Relaxed structures from a DFT study of Cu on W's site in WS2 (P63/mmc)

They can include metastable forms and reference structures, such as a clean host or a free molecule. Learned potentials proposed many of the starting structures, and made any amorphous part.

A periodic cell (CuS36W17, charge -3), relaxed in r2SCAN+rVV10:
54
Lattice="9.5115 0 0 4.7557 8.2372 0 0 0 12.4942" pbc="T T T"
S 9.477 3.785 1.529
S 7.951 6.427 1.534
S 11.092 6.415 1.55
S 1.65 0.833 1.56
S 4.756 0.916 1.564
S 7.897 0.898 1.592
S 3.167 3.66 1.577
S 6.36 3.651 1.58
S 4.756 6.431 1.587
W 3.185 1.807 3.126
W 6.315 1.807 3.124
Cu 9.989 2.109 3.11
W 4.76 4.578 3.124
W 11.083 4.613 3.12
W 7.926 4.653 3.117
W 6.41 7.274 3.13
W 9.506 7.313 3.124
W 12.637 7.302 3.127
S 1.666 0.822 4.715
S 4.757 0.914 4.687
S 7.899 0.889 4.659
S 3.164 3.663 4.669
S 6.362 3.653 4.665
S 9.479 3.756 4.682
S 4.755 6.429 4.667
S 7.957 6.417 4.713
S 11.09 6.408 4.695
S 3.173 1.829 7.802
S 6.348 1.831 7.803
S 9.514 1.832 7.808
S 4.756 4.578 7.809
S 7.933 4.578 7.803
S 11.097 4.58 7.803
S 6.345 7.326 7.804
S 9.512 7.325 7.806
S 12.685 7.327 7.802
W 1.597 0.921 9.37
W 4.765 0.924 9.369
W 7.933 0.92 9.37
W 3.172 3.662 9.37
W 6.351 3.667 9.368
W 9.52 3.671 9.37
W 4.764 6.415 9.371
W 7.93 6.41 9.369
W 11.108 6.413 9.37
S 3.174 1.827 10.938
S 6.348 1.83 10.937
S 9.513 1.833 10.931
S 4.757 4.576 10.931
S 7.93 4.577 10.935
S 11.098 4.579 10.937
S 6.347 7.327 10.937
S 9.514 7.321 10.934
S 12.686 7.328 10.938

A periodic cell (CuS36W17, charge -3, atomic moments summing to 1.7 μB), relaxed in r2SCAN+rVV10:
54
Lattice="9.5115 0 0 4.7557 8.2372 0 0 0 12.4942" pbc="T T T"
S 4.774 0.91 1.546
S 9.479 3.788 1.506
S 7.934 6.438 1.534
S 11.104 6.435 1.548
S 1.633 0.866 1.568
S 7.96 0.935 1.614
S 3.145 3.644 1.581
S 6.343 3.655 1.571
S 4.757 6.413 1.586
W 3.202 1.777 3.126
W 6.316 1.81 3.124
Cu 9.924 2.073 3.112
W 4.745 4.566 3.124
W 7.905 4.646 3.101
W 11.067 4.631 3.117
W 6.382 7.261 3.145
W 9.514 7.327 3.123
W 12.663 7.306 3.134
S 1.66 0.828 4.732
S 4.771 0.909 4.704
S 7.94 0.92 4.661
S 3.14 3.647 4.662
S 6.355 3.658 4.66
S 9.495 3.731 4.676
S 4.752 6.4 4.683
S 7.954 6.404 4.712
S 11.097 6.425 4.698
S 3.176 1.83 7.803
S 6.349 1.832 7.803
S 9.516 1.834 7.806
S 4.758 4.578 7.807
S 7.932 4.577 7.806
S 11.099 4.58 7.804
S 6.345 7.326 7.806
S 9.514 7.327 7.807
S 12.688 7.331 7.801
W 1.595 0.922 9.368
W 4.766 0.922 9.369
W 7.936 0.922 9.369
W 3.176 3.663 9.369
W 6.348 3.665 9.368
W 9.52 3.669 9.37
W 4.762 6.413 9.37
W 7.932 6.411 9.369
W 11.108 6.416 9.368
S 3.175 1.829 10.935
S 6.351 1.831 10.937
S 9.516 1.834 10.933
S 4.758 4.577 10.931
S 7.931 4.577 10.932
S 11.101 4.581 10.933
S 6.345 7.327 10.932
S 9.517 7.321 10.931
S 12.688 7.328 10.935

A periodic cell (CuS36W17, charge -1), relaxed in r2SCAN+rVV10:
54
Lattice="9.5115 0 0 4.7557 8.2372 0 0 0 12.4942" pbc="T T T"
S 1.753 0.769 1.448
S 9.474 3.859 1.478
S 7.949 6.411 1.504
S 4.833 0.912 1.58
S 3.141 3.647 1.56
S 6.343 3.63 1.607
S 4.726 6.412 1.596
S 11.13 6.473 1.581
S 8.062 0.993 1.766
Cu 9.829 2.005 2.81
W 3.168 1.758 3.074
W 4.727 4.556 3.135
W 11.033 4.61 3.083
W 7.866 4.663 3.134
W 6.383 7.222 3.111
W 9.499 7.315 3.127
W 6.321 1.818 3.21
W 12.664 7.304 3.209
S 1.581 0.856 4.598
S 3.094 3.615 4.628
S 9.457 3.723 4.633
S 4.702 0.899 4.693
S 6.33 3.671 4.709
S 4.764 6.392 4.7
S 7.936 6.425 4.733
S 11.055 6.372 4.696
S 7.812 0.842 4.805
S 3.161 1.825 7.787
S 6.335 1.825 7.784
S 9.507 1.826 7.786
S 4.745 4.57 7.79
S 7.921 4.57 7.786
S 11.088 4.57 7.786
S 6.334 7.32 7.788
S 9.506 7.32 7.788
S 12.675 7.319 7.783
W 1.585 0.915 9.35
W 4.755 0.917 9.346
W 7.926 0.916 9.344
W 3.167 3.659 9.349
W 6.339 3.66 9.347
W 9.51 3.662 9.347
W 4.754 6.407 9.346
W 7.924 6.406 9.345
W 11.098 6.406 9.345
S 3.165 1.824 10.91
S 6.337 1.824 10.906
S 9.503 1.826 10.908
S 4.748 4.571 10.906
S 7.918 4.571 10.904
S 11.089 4.573 10.908
S 6.334 7.315 10.906
S 9.507 7.316 10.904
S 12.675 7.319 10.905

A periodic cell (CuS36W17, charge -1, atomic moments summing to 1.6 μB), relaxed in r2SCAN+rVV10:
54
Lattice="9.5115 0 0 4.7557 8.2372 0 0 0 12.4942" pbc="T T T"
S 7.769 0.821 1.407
S 4.686 0.901 1.53
S 6.356 3.674 1.538
S 4.772 6.406 1.535
S 7.941 6.42 1.508
S 11.044 6.362 1.526
S 3.132 3.641 1.594
S 1.535 0.889 1.681
S 9.468 3.651 1.673
W 6.302 1.808 3.024
W 12.643 7.29 3.022
W 4.751 4.571 3.101
W 7.884 4.671 3.129
W 6.394 7.232 3.128
W 9.493 7.315 3.107
W 3.191 1.805 3.159
W 11.084 4.617 3.158
Cu 9.891 2.057 3.323
S 8.032 0.97 4.44
S 6.355 3.622 4.632
S 4.726 6.432 4.633
S 4.815 0.911 4.663
S 3.182 3.671 4.688
S 7.957 6.43 4.735
S 11.119 6.466 4.665
S 1.707 0.817 4.755
S 9.492 3.828 4.756
S 3.164 1.825 7.811
S 6.334 1.824 7.813
S 9.501 1.824 7.81
S 4.748 4.571 7.813
S 7.916 4.571 7.813
S 11.089 4.573 7.81
S 6.331 7.316 7.814
S 9.505 7.319 7.815
S 12.673 7.32 7.813
W 1.582 0.916 9.37
W 4.753 0.917 9.374
W 7.923 0.915 9.375
W 3.167 3.66 9.371
W 6.339 3.659 9.373
W 9.509 3.661 9.369
W 4.752 6.407 9.372
W 7.923 6.407 9.372
W 11.096 6.406 9.373
S 3.159 1.825 10.932
S 6.334 1.824 10.936
S 9.504 1.826 10.931
S 4.746 4.57 10.93
S 7.92 4.57 10.93
S 11.087 4.569 10.931
S 6.332 7.319 10.931
S 9.505 7.317 10.931
S 12.674 7.317 10.935

A periodic cell (CuS36W17, charge -1, atomic moments summing to 3.3 μB), relaxed in r2SCAN+rVV10:
54
Lattice="9.5115 0 0 4.7557 8.2372 0 0 0 12.4942" pbc="T T T"
S 1.676 0.846 1.482
S 3.179 3.666 1.546
S 9.501 3.784 1.478
S 7.943 6.42 1.528
S 4.806 0.905 1.552
S 6.344 3.63 1.591
S 4.729 6.421 1.593
S 11.115 6.459 1.553
S 8.019 0.967 1.748
Cu 9.856 2.03 2.914
W 3.194 1.803 3.08
W 4.746 4.566 3.124
W 7.909 4.621 3.099
W 11.086 4.608 3.079
W 6.37 7.279 3.101
W 9.504 7.317 3.118
W 6.298 1.799 3.187
W 12.635 7.295 3.19
S 1.527 0.91 4.58
S 3.14 3.643 4.642
S 9.481 3.624 4.585
S 4.703 0.893 4.702
S 6.35 3.67 4.68
S 4.768 6.403 4.683
S 7.929 6.409 4.682
S 11.051 6.37 4.701
S 7.786 0.828 4.808
S 3.161 1.824 7.794
S 6.334 1.824 7.79
S 9.505 1.826 7.794
S 4.748 4.571 7.794
S 7.921 4.57 7.795
S 11.088 4.569 7.793
S 6.333 7.319 7.795
S 9.503 7.317 7.794
S 12.675 7.319 7.79
W 1.583 0.916 9.356
W 4.755 0.916 9.352
W 7.925 0.915 9.351
W 3.168 3.66 9.353
W 6.339 3.659 9.353
W 9.51 3.66 9.355
W 4.752 6.407 9.353
W 7.924 6.406 9.353
W 11.097 6.407 9.351
S 3.164 1.825 10.914
S 6.336 1.823 10.913
S 9.502 1.825 10.915
S 4.749 4.571 10.912
S 7.918 4.57 10.912
S 11.09 4.573 10.912
S 6.333 7.316 10.913
S 9.506 7.316 10.91
S 12.674 7.319 10.913

A periodic cell (CuS36W17, charge +1, atomic moments summing to 1.6 μB), relaxed in r2SCAN+rVV10:
54
Lattice="9.5115 0 0 4.7557 8.2372 0 0 0 12.4942" pbc="T T T"
S 1.711 0.805 1.473
S 4.77 0.904 1.545
S 7.871 0.897 1.507
S 4.75 6.414 1.548
S 7.97 6.366 1.536
S 3.115 3.652 1.594
S 6.333 3.684 1.576
S 11.078 6.384 1.559
S 9.486 3.631 1.657
Cu 9.592 1.55 2.937
W 3.189 1.791 3.11
W 6.309 1.851 3.105
W 4.726 4.583 3.12
W 6.412 7.285 3.078
W 9.519 7.319 3.122
W 12.645 7.33 3.087
W 7.899 4.616 3.177
W 11.031 4.604 3.173
S 1.626 0.879 4.631
S 7.986 0.981 4.58
S 4.754 6.449 4.641
S 4.772 0.915 4.674
S 3.138 3.644 4.675
S 6.311 3.668 4.692
S 7.929 6.45 4.715
S 11.113 6.459 4.69
S 9.48 3.809 4.774
S 3.169 1.831 7.797
S 6.339 1.832 7.797
S 9.511 1.833 7.798
S 4.752 4.58 7.797
S 7.924 4.58 7.797
S 11.094 4.58 7.795
S 6.339 7.326 7.798
S 9.509 7.327 7.798
S 12.681 7.328 7.795
W 1.589 0.923 9.357
W 4.758 0.923 9.356
W 7.93 0.925 9.356
W 3.172 3.669 9.353
W 6.344 3.669 9.354
W 9.514 3.67 9.353
W 4.758 6.417 9.355
W 7.929 6.415 9.355
W 11.1 6.414 9.353
S 3.168 1.835 10.914
S 6.34 1.836 10.913
S 9.51 1.836 10.915
S 4.752 4.58 10.912
S 7.925 4.58 10.912
S 11.093 4.581 10.913
S 6.34 7.325 10.913
S 9.511 7.324 10.912
S 12.677 7.326 10.912

A periodic cell (CuS36W17, charge -2, atomic moments summing to 0.9 μB), relaxed in r2SCAN+rVV10:
54
Lattice="9.5115 0 0 4.7557 8.2372 0 0 0 12.4942" pbc="T T T"
S 7.797 0.838 1.411
S 4.701 0.905 1.536
S 6.345 3.679 1.54
S 4.761 6.393 1.526
S 7.948 6.401 1.522
S 11.051 6.368 1.532
S 1.611 0.841 1.585
S 3.105 3.633 1.6
S 9.471 3.661 1.668
W 6.319 1.821 3.025
W 12.655 7.299 3.021
W 3.167 1.78 3.143
W 4.735 4.564 3.099
W 7.894 4.651 3.139
W 6.386 7.252 3.099
W 9.504 7.317 3.107
W 11.049 4.615 3.162
Cu 9.845 2.041 3.395
S 8.064 0.988 4.451
S 6.334 3.629 4.636
S 4.73 6.426 4.62
S 1.709 0.796 4.74
S 4.823 0.92 4.651
S 3.156 3.653 4.677
S 7.938 6.437 4.707
S 11.131 6.479 4.665
S 9.468 3.883 4.803
S 3.164 1.824 7.81
S 6.336 1.824 7.814
S 9.503 1.824 7.811
S 4.748 4.572 7.813
S 7.918 4.573 7.81
S 11.088 4.574 7.808
S 6.333 7.317 7.814
S 9.504 7.319 7.814
S 12.674 7.321 7.812
W 1.585 0.915 9.373
W 4.754 0.918 9.376
W 7.924 0.915 9.377
W 3.165 3.659 9.372
W 6.34 3.66 9.374
W 9.51 3.663 9.37
W 4.753 6.408 9.374
W 7.922 6.406 9.374
W 11.098 6.406 9.374
S 3.16 1.824 10.937
S 6.336 1.824 10.941
S 9.505 1.827 10.935
S 4.746 4.57 10.932
S 7.922 4.57 10.934
S 11.088 4.569 10.935
S 6.334 7.32 10.937
S 9.506 7.316 10.935
S 12.674 7.319 10.941

A periodic cell (CuS36W17, charge -2, atomic moments summing to 2.5 μB), relaxed in r2SCAN+rVV10:
54
Lattice="9.5115 0 0 4.7557 8.2372 0 0 0 12.4942" pbc="T T T"
S 7.797 0.839 1.409
S 4.701 0.899 1.517
S 6.347 3.677 1.541
S 4.771 6.391 1.538
S 7.932 6.418 1.522
S 11.054 6.378 1.518
S 3.123 3.635 1.596
S 1.518 0.905 1.676
S 9.474 3.634 1.668
W 6.298 1.809 3.03
W 12.651 7.287 3.031
W 4.741 4.563 3.102
W 7.886 4.651 3.126
W 6.372 7.245 3.126
W 9.499 7.32 3.105
W 3.202 1.788 3.155
W 11.076 4.632 3.154
Cu 9.909 2.07 3.331
S 8.057 0.986 4.431
S 6.345 3.627 4.631
S 4.725 6.415 4.636
S 4.821 0.906 4.674
S 3.168 3.662 4.681
S 7.947 6.427 4.715
S 11.12 6.474 4.671
S 1.699 0.826 4.76
S 9.495 3.821 4.764
S 3.164 1.825 7.809
S 6.335 1.823 7.81
S 9.501 1.825 7.807
S 4.748 4.571 7.811
S 7.916 4.571 7.811
S 11.088 4.573 7.808
S 6.33 7.316 7.811
S 9.505 7.319 7.813
S 12.673 7.321 7.81
W 1.582 0.915 9.368
W 4.755 0.917 9.375
W 7.923 0.915 9.375
W 3.166 3.66 9.371
W 6.337 3.657 9.373
W 9.509 3.661 9.368
W 4.75 6.407 9.373
W 7.922 6.407 9.371
W 11.096 6.406 9.374
S 3.159 1.824 10.933
S 6.336 1.822 10.94
S 9.504 1.826 10.932
S 4.746 4.57 10.932
S 7.92 4.57 10.931
S 11.086 4.569 10.933
S 6.332 7.32 10.932
S 9.504 7.315 10.934
S 12.673 7.319 10.939

A periodic cell (CuS36W17, atomic moments summing to 0.8 μB), relaxed in r2SCAN+rVV10:
54
Lattice="9.5115 0 0 4.7557 8.2372 0 0 0 12.4942" pbc="T T T"
S 1.766 0.769 1.448
S 4.779 0.907 1.547
S 7.885 0.923 1.527
S 4.746 6.418 1.546
S 7.982 6.351 1.53
S 3.094 3.653 1.598
S 6.306 3.699 1.568
S 11.077 6.386 1.564
S 9.475 3.606 1.689
Cu 9.66 1.5 2.926
W 3.188 1.787 3.106
W 6.297 1.888 3.109
W 4.709 4.588 3.121
W 6.425 7.259 3.069
W 9.515 7.313 3.122
W 12.649 7.341 3.084
W 7.852 4.604 3.174
W 11.012 4.607 3.185
S 8.023 1.029 4.533
S 1.657 0.848 4.633
S 4.754 6.463 4.633
S 4.773 0.915 4.67
S 3.126 3.636 4.674
S 6.279 3.685 4.707
S 7.931 6.438 4.721
S 11.114 6.472 4.688
S 9.473 3.81 4.771
S 3.166 1.833 7.798
S 6.339 1.834 7.798
S 9.509 1.834 7.799
S 4.748 4.582 7.798
S 7.922 4.58 7.797
S 11.092 4.582 7.795
S 6.337 7.327 7.8
S 9.51 7.327 7.798
S 12.678 7.329 7.797
W 1.588 0.925 9.359
W 4.759 0.925 9.356
W 7.93 0.926 9.358
W 3.17 3.671 9.355
W 6.342 3.672 9.355
W 9.514 3.671 9.354
W 4.756 6.418 9.356
W 7.929 6.415 9.355
W 11.1 6.415 9.356
S 3.169 1.836 10.915
S 6.338 1.836 10.914
S 9.509 1.837 10.916
S 4.749 4.58 10.913
S 7.924 4.579 10.913
S 11.091 4.58 10.915
S 6.338 7.323 10.914
S 9.51 7.325 10.913
S 12.676 7.327 10.916

A periodic cell (CuS36W17, atomic moments summing to 2.5 μB), relaxed in r2SCAN+rVV10:
54
Lattice="9.5115 0 0 4.7557 8.2372 0 0 0 12.4942" pbc="T T T"
S 1.688 0.835 1.492
S 4.756 0.902 1.537
S 7.837 0.867 1.493
S 4.756 6.394 1.54
S 7.964 6.381 1.543
S 3.139 3.668 1.585
S 6.373 3.676 1.584
S 11.071 6.382 1.554
S 9.494 3.642 1.675
Cu 9.526 1.52 2.925
W 3.192 1.814 3.102
W 6.303 1.828 3.099
W 4.751 4.574 3.119
W 6.381 7.287 3.08
W 9.511 7.325 3.12
W 12.653 7.297 3.084
W 7.931 4.635 3.184
W 11.071 4.607 3.17
S 1.585 0.91 4.597
S 7.951 0.946 4.583
S 4.758 6.432 4.646
S 4.76 0.915 4.675
S 3.164 3.652 4.677
S 6.343 3.653 4.684
S 7.923 6.472 4.707
S 11.108 6.456 4.691
S 9.489 3.837 4.777
S 3.168 1.833 7.799
S 6.341 1.833 7.799
S 9.511 1.834 7.8
S 4.754 4.581 7.799
S 7.925 4.58 7.797
S 11.095 4.58 7.796
S 6.339 7.328 7.8
S 9.511 7.328 7.799
S 12.681 7.328 7.798
W 1.59 0.925 9.36
W 4.76 0.925 9.358
W 7.932 0.925 9.359
W 3.174 3.67 9.356
W 6.346 3.67 9.356
W 9.516 3.672 9.354
W 4.76 6.417 9.357
W 7.93 6.415 9.356
W 11.102 6.415 9.355
S 3.17 1.836 10.916
S 6.34 1.835 10.916
S 9.51 1.837 10.916
S 4.754 4.579 10.914
S 7.926 4.58 10.914
S 11.094 4.58 10.914
S 6.341 7.325 10.915
S 9.511 7.325 10.914
S 12.679 7.325 10.915

A periodic cell (CuS36W17, atomic moments summing to 4.1 μB), relaxed in r2SCAN+rVV10:
54
Lattice="9.5115 0 0 4.7557 8.2372 0 0 0 12.4942" pbc="T T T"
S 4.761 0.901 1.524
S 7.943 6.42 1.524
S 11.086 6.422 1.523
S 1.592 0.894 1.583
S 7.937 0.918 1.593
S 3.159 3.653 1.556
S 6.343 3.661 1.554
S 9.499 3.698 1.57
S 4.758 6.405 1.556
W 3.208 1.808 3.108
W 6.292 1.821 3.107
Cu 9.538 1.849 3.114
W 4.746 4.566 3.106
W 7.903 4.625 3.104
W 11.099 4.62 3.103
W 6.371 7.274 3.109
W 9.512 7.322 3.107
W 12.652 7.278 3.107
S 1.6 0.89 4.642
S 7.931 0.912 4.628
S 9.5 3.686 4.634
S 4.761 0.9 4.691
S 3.158 3.654 4.655
S 6.344 3.661 4.657
S 4.757 6.401 4.66
S 7.945 6.416 4.69
S 11.086 6.418 4.689
S 3.169 1.827 7.8
S 6.34 1.827 7.799
S 9.51 1.828 7.8
S 4.754 4.574 7.8
S 7.926 4.574 7.799
S 11.095 4.574 7.799
S 6.339 7.32 7.8
S 9.51 7.321 7.801
S 12.681 7.321 7.799
W 1.589 0.919 9.358
W 4.76 0.919 9.358
W 7.932 0.919 9.358
W 3.174 3.664 9.358
W 6.346 3.663 9.357
W 9.516 3.664 9.357
W 4.76 6.411 9.358
W 7.93 6.41 9.358
W 11.102 6.41 9.357
S 3.168 1.828 10.917
S 6.341 1.828 10.917
S 9.51 1.829 10.916
S 4.754 4.574 10.915
S 7.925 4.574 10.916
S 11.094 4.574 10.916
S 6.339 7.321 10.917
S 9.511 7.32 10.915
S 12.68 7.321 10.916

A periodic cell (CuS36W17, charge -4, atomic moments summing to 0.8 μB), relaxed in r2SCAN+rVV10:
54
Lattice="9.5115 0 0 4.7557 8.2372 0 0 0 12.4942" pbc="T T T"
S 4.768 0.912 1.542
S 9.487 3.765 1.539
S 7.953 6.432 1.535
S 11.1 6.429 1.542
S 1.642 0.853 1.565
S 7.926 0.919 1.606
S 3.168 3.66 1.578
S 6.359 3.659 1.577
S 4.763 6.429 1.59
W 3.215 1.802 3.125
W 6.302 1.809 3.121
Cu 9.997 2.107 3.118
W 4.76 4.578 3.124
W 11.092 4.632 3.119
W 7.925 4.656 3.113
W 6.408 7.276 3.133
W 9.514 7.323 3.123
W 12.642 7.296 3.131
S 1.656 0.843 4.705
S 4.771 0.911 4.705
S 7.921 0.906 4.653
S 3.165 3.662 4.667
S 6.365 3.66 4.66
S 9.488 3.74 4.677
S 4.762 6.422 4.671
S 7.96 6.419 4.711
S 11.095 6.42 4.705
S 3.182 1.83 7.798
S 6.355 1.833 7.798
S 9.52 1.837 7.806
S 4.762 4.582 7.804
S 7.938 4.581 7.801
S 11.103 4.586 7.8
S 6.348 7.33 7.802
S 9.517 7.329 7.801
S 12.692 7.335 7.795
W 1.604 0.925 9.369
W 4.773 0.924 9.37
W 7.939 0.924 9.369
W 3.179 3.664 9.37
W 6.354 3.667 9.368
W 9.527 3.676 9.37
W 4.765 6.418 9.371
W 7.935 6.414 9.369
W 11.112 6.421 9.369
S 3.181 1.83 10.941
S 6.356 1.833 10.944
S 9.52 1.837 10.933
S 4.763 4.58 10.935
S 7.935 4.58 10.936
S 11.104 4.586 10.939
S 6.35 7.331 10.938
S 9.519 7.325 10.939
S 12.692 7.334 10.941

A periodic cell (CuS36W17, charge +1, atomic moments summing to 1.6 μB), relaxed in r2SCAN+rVV10:
54
Lattice="9.5115 0 0 4.7557 8.2372 0 0 0 12.4942" pbc="T T T"
S 1.657 0.835 1.53
S 7.953 6.42 1.516
S 4.776 0.912 1.552
S 7.963 0.928 1.594
S 3.124 3.634 1.58
S 6.359 3.656 1.575
S 9.487 3.765 1.558
S 4.753 6.391 1.554
S 11.099 6.429 1.552
W 3.172 1.766 3.113
W 6.327 1.817 3.124
Cu 9.475 1.83 3.15
W 4.741 4.554 3.118
W 11.044 4.617 3.119
W 7.914 4.664 3.134
W 6.38 7.257 3.1
W 9.515 7.331 3.118
W 12.677 7.296 3.114
S 1.626 0.861 4.662
S 4.766 0.913 4.683
S 7.953 0.924 4.651
S 3.122 3.635 4.653
S 6.351 3.657 4.674
S 9.481 3.797 4.715
S 4.758 6.397 4.668
S 7.938 6.443 4.718
S 11.1 6.433 4.685
S 3.171 1.828 7.81
S 6.341 1.827 7.811
S 9.513 1.83 7.809
S 4.754 4.574 7.811
S 7.926 4.576 7.81
S 11.096 4.575 7.808
S 6.34 7.321 7.812
S 9.511 7.324 7.812
S 12.684 7.322 7.809
W 1.59 0.919 9.37
W 4.76 0.92 9.37
W 7.933 0.921 9.368
W 3.174 3.664 9.369
W 6.346 3.664 9.368
W 9.516 3.666 9.367
W 4.76 6.411 9.37
W 7.93 6.41 9.368
W 11.102 6.41 9.367
S 3.169 1.829 10.929
S 6.343 1.83 10.928
S 9.512 1.832 10.927
S 4.754 4.574 10.926
S 7.925 4.576 10.925
S 11.095 4.578 10.926
S 6.341 7.322 10.927
S 9.512 7.32 10.925
S 12.68 7.323 10.926

A periodic cell (CuS36W17, atomic moments summing to 2.5 μB), relaxed in r2SCAN+rVV10:
54
Lattice="9.5115 0 0 4.7557 8.2372 0 0 0 12.4942" pbc="T T T"
S 1.636 0.807 1.569
S 7.88 0.841 1.578
S 4.752 0.857 1.573
S 3.141 3.606 1.601
S 6.353 3.612 1.601
S 9.486 3.662 1.616
S 4.749 6.35 1.585
S 7.941 6.359 1.558
S 11.079 6.357 1.575
Cu 9.489 1.529 3.103
W 3.178 1.757 3.138
W 6.303 1.771 3.141
W 4.742 4.516 3.146
W 6.373 7.233 3.129
W 12.648 7.242 3.135
W 9.504 7.271 3.142
W 7.926 4.576 3.162
W 11.062 4.553 3.156
S 1.617 0.824 4.678
S 4.75 0.856 4.705
S 7.904 0.857 4.675
S 3.143 3.598 4.692
S 6.346 3.607 4.699
S 9.485 3.715 4.728
S 4.751 6.364 4.69
S 7.93 6.384 4.725
S 11.086 6.374 4.712
S 3.167 1.829 7.831
S 6.338 1.828 7.83
S 9.509 1.83 7.83
S 4.753 4.575 7.831
S 7.924 4.575 7.829
S 11.092 4.575 7.828
S 6.338 7.321 7.831
S 9.509 7.322 7.831
S 12.679 7.322 7.83
W 1.588 0.92 9.39
W 4.758 0.92 9.389
W 7.93 0.92 9.389
W 3.172 3.665 9.388
W 6.345 3.665 9.388
W 9.514 3.666 9.387
W 4.759 6.412 9.389
W 7.928 6.41 9.388
W 11.1 6.41 9.388
S 3.167 1.83 10.947
S 6.339 1.829 10.947
S 9.508 1.831 10.947
S 4.753 4.574 10.945
S 7.924 4.574 10.946
S 11.092 4.575 10.947
S 6.338 7.321 10.947
S 9.509 7.32 10.946
S 12.678 7.321 10.947

A periodic cell (CuS36W17, atomic moments summing to 2.5 μB), relaxed in r2SCAN+rVV10:
54
Lattice="9.5115 0 0 4.7557 8.2372 0 0 0 12.4942" pbc="T T T"
S 7.78 0.758 1.403
S 4.702 0.849 1.533
S 6.369 3.607 1.531
S 11.059 6.31 1.523
S 4.78 6.359 1.535
S 7.942 6.37 1.524
S 3.153 3.588 1.578
S 9.493 3.612 1.623
S 1.528 0.853 1.675
W 6.327 1.738 3.026
W 12.645 7.249 3.02
W 3.193 1.753 3.149
W 4.767 4.515 3.094
W 7.93 4.588 3.115
W 11.095 4.552 3.14
W 6.4 7.217 3.13
W 9.515 7.264 3.103
Cu 9.873 1.996 3.351
S 8.002 0.889 4.502
S 6.373 3.571 4.623
S 4.741 6.372 4.628
S 4.821 0.858 4.657
S 3.198 3.617 4.68
S 9.511 3.734 4.73
S 7.965 6.362 4.709
S 11.13 6.401 4.661
S 1.706 0.775 4.76
S 3.168 1.828 7.803
S 6.337 1.826 7.802
S 9.505 1.827 7.8
S 4.752 4.573 7.803
S 7.92 4.573 7.804
S 11.093 4.574 7.802
S 6.336 7.317 7.805
S 9.507 7.321 7.804
S 12.677 7.321 7.801
W 1.584 0.917 9.361
W 4.755 0.918 9.364
W 7.925 0.916 9.364
W 3.17 3.662 9.363
W 6.34 3.661 9.363
W 9.511 3.662 9.36
W 4.754 6.409 9.363
W 7.925 6.408 9.364
W 11.098 6.408 9.362
S 3.163 1.827 10.924
S 6.336 1.827 10.923
S 9.507 1.828 10.921
S 4.75 4.573 10.922
S 7.923 4.572 10.922
S 11.09 4.572 10.921
S 6.336 7.322 10.922
S 9.508 7.319 10.922
S 12.677 7.318 10.922

A periodic cell (CuS36W17, charge -1), relaxed in r2SCAN+rVV10:
54
Lattice="9.5115 0 0 4.7557 8.2372 0 0 0 12.4942" pbc="T T T"
S 7.817 0.836 1.431
S 4.713 0.898 1.534
S 4.757 6.356 1.506
S 7.953 6.397 1.503
S 11.054 6.366 1.544
S 1.618 0.828 1.563
S 3.093 3.623 1.606
S 6.367 3.66 1.553
S 9.476 3.688 1.664
W 6.327 1.798 3.033
W 12.678 7.288 3.018
W 3.163 1.758 3.129
W 4.737 4.545 3.1
W 7.892 4.67 3.148
W 6.363 7.218 3.072
W 9.496 7.323 3.107
W 11.042 4.618 3.179
Cu 9.742 2.115 3.467
S 8.06 0.972 4.475
S 6.348 3.619 4.644
S 4.735 6.404 4.622
S 1.667 0.822 4.689
S 4.81 0.916 4.652
S 3.152 3.632 4.674
S 7.921 6.458 4.722
S 11.138 6.494 4.659
S 9.48 3.944 4.842
S 3.166 1.823 7.816
S 6.337 1.823 7.819
S 9.506 1.824 7.816
S 4.749 4.571 7.818
S 7.918 4.573 7.817
S 11.093 4.573 7.815
S 6.334 7.317 7.819
S 9.507 7.319 7.82
S 12.677 7.319 7.819
W 1.586 0.915 9.377
W 4.756 0.917 9.379
W 7.927 0.915 9.38
W 3.169 3.658 9.376
W 6.341 3.659 9.377
W 9.512 3.661 9.372
W 4.755 6.406 9.377
W 7.925 6.407 9.378
W 11.1 6.406 9.378
S 3.163 1.823 10.939
S 6.338 1.824 10.941
S 9.507 1.828 10.937
S 4.748 4.567 10.935
S 7.923 4.569 10.934
S 11.09 4.568 10.935
S 6.336 7.318 10.938
S 9.509 7.316 10.936
S 12.677 7.317 10.94

A periodic cell (CuS36W17, charge -1), relaxed in r2SCAN+rVV10:
54
Lattice="9.5115 0 0 4.7557 8.2372 0 0 0 12.4942" pbc="T T T"
S 1.833 0.754 1.336
S 7.952 6.356 1.535
S 4.826 0.924 1.575
S 3.09 3.687 1.569
S 6.285 3.678 1.608
S 9.448 3.692 1.619
S 11.082 6.44 1.581
S 4.696 6.459 1.584
S 7.956 0.99 1.689
Cu 9.838 1.704 2.739
W 3.154 1.784 3.049
W 4.684 4.601 3.133
W 10.988 4.622 3.146
W 6.399 7.299 3.062
W 9.487 7.321 3.13
W 6.284 1.88 3.201
W 7.824 4.618 3.185
W 12.601 7.367 3.179
S 1.567 0.891 4.563
S 3.075 3.634 4.642
S 4.679 0.925 4.681
S 6.245 3.71 4.737
S 9.439 3.778 4.733
S 11.045 6.423 4.708
S 4.74 6.477 4.656
S 7.891 6.451 4.712
S 7.804 0.907 4.768
S 3.17 1.824 7.797
S 6.342 1.825 7.794
S 9.516 1.824 7.796
S 4.752 4.572 7.796
S 7.927 4.57 7.794
S 11.096 4.571 7.793
S 6.341 7.319 7.798
S 9.514 7.318 7.796
S 12.682 7.319 7.793
W 1.592 0.913 9.361
W 4.762 0.915 9.357
W 7.931 0.914 9.354
W 3.173 3.66 9.356
W 6.345 3.659 9.356
W 9.517 3.659 9.355
W 4.758 6.406 9.356
W 7.931 6.403 9.355
W 11.103 6.404 9.356
S 3.176 1.827 10.918
S 6.345 1.825 10.918
S 9.512 1.825 10.919
S 4.755 4.571 10.917
S 7.928 4.568 10.915
S 11.095 4.571 10.918
S 6.342 7.31 10.915
S 9.514 7.315 10.916
S 12.681 7.319 10.918
